Relaxed structures: PtSSe

Biaxial strain was applied to PtSSe in the (0001) plane. Positive strain is tensile. The atoms and the rest of the lattice relaxed, so that the only stress is the imposed one.

PtSSe (P3m1), +0.8% biaxial strain in the (0001) plane, relaxed in PBE+D3(BJ) (VASP):
{"group": "P3m1", "cell": {"a": 3.707, "c": 4.649}, "sites": [["Pt", "1c", "2/3", "1/3", 0.0095], ["S", "1a", 0, 0, 0.2595], ["Se", "1b", "1/3", "2/3", 0.731]]}

PtSSe (P3m1), +1.6% biaxial strain in the (0001) plane, relaxed in PBE+D3(BJ) (VASP):
{"group": "P3m1", "cell": {"a": 3.736, "c": 4.6}, "sites": [["Pt", "1c", "2/3", "1/3", 0.0095], ["S", "1a", 0, 0, 0.259], ["Se", "1b", "1/3", "2/3", 0.7316]]}

PtSSe (P3m1), +2.4% biaxial strain in the (0001) plane, relaxed in PBE+D3(BJ) (VASP):
{"group": "P3m1", "cell": {"a": 3.766, "c": 4.555}, "sites": [["Pt", "1c", "2/3", "1/3", 0.0095], ["S", "1a", 0, 0, 0.2582], ["Se", "1b", "1/3", "2/3", 0.7323]]}

PtSSe (P3m1), +2.4% biaxial strain in the (0001) plane, other dimensions held, relaxed in PBE+D3(BJ) (VASP):
{"group": "P3m1", "cell": {"a": 3.766, "c": 4.702}, "sites": [["Pt", "1c", "2/3", "1/3", 0.0091], ["S", "1a", 0, 0, 0.252], ["Se", "1b", "1/3", "2/3", 0.739]]}
